Tetragonal Hf2Ti2CN from first principles

This crystal was modelled from Ti4CN (I-4m2; itself made from Ti2N by substitution) by making a 1 + 1 superlattice of Ti and Hf (110) planes.

VASP relaxed the cell in PBEsol, with PBE PAW potentials (C, N, Ti_sv, Hf_pv), a 520 eV cutoff, Gaussian smearing of 0.1 eV. That geometry also served for r2SCAN (Quantum ESPRESSO). A copy was also relaxed with the machine-learned potential MACE-MPA-0.

Computing times, on virtual CPUs of a shared server
Method | k-points | One run
PBEsol (VASP) | 10×10×10 | not given
r2SCAN (Quantum ESPRESSO) | 10×10×10 | 11 min on 16 CPUs
MACE-MPA-0 | n/a | under 1 s on 1 CPU
One run is the wall time to compute the 6-atom cell from scratch, at fixed geometry with those k-points, plus any analysis of its bands, orbitals and charges, which differs between methods.

The density of states is a broadened average over interpolated bands, and can be 20% or more from the value at the Fermi level itself. The formation energy's elemental references include diamond-cubic C.

Property | Method and value
Formation energy (eV/atom) | PBEsol gives −1.019, MACE-MPA-0 gives −0.951
Volume per atom (Å³) | PBEsol gives 14.21, MACE-MPA-0 gives 14.42
Bulk modulus (GPa) | MACE-MPA-0 gives 171
Density of states within 0.4 eV of E_F (states/eV per atom) | PBEsol gives 0.55, r2SCAN gives 0.48

It has no band gap in PBEsol, and the states at the Fermi level are mainly Ti d and Hf d.

At 0 K, MACE-MPA-0 finds a vibration that is very soft or unstable.

The crystal is tetragonal (I-4m2). Its primitive cell in JSON:
{"lattice_angstrom": [[1.7001, 2.5451, -3.0607], [-1.7001, -2.5451, -3.0607], [-3.7853, 2.5286, -3.0607]], "species": ["C", "N", "Hf", "Hf", "Ti", "Ti"], "fractional": [[0.75, 0.25, 0.5], [0.0, 0.0, 0.0], [0.9888, 0.4888, 0.0224], [0.5112, 0.0112, 0.9776], [0.2334, 0.2334, 0.5332], [0.7666, 0.7666, 0.4668]]}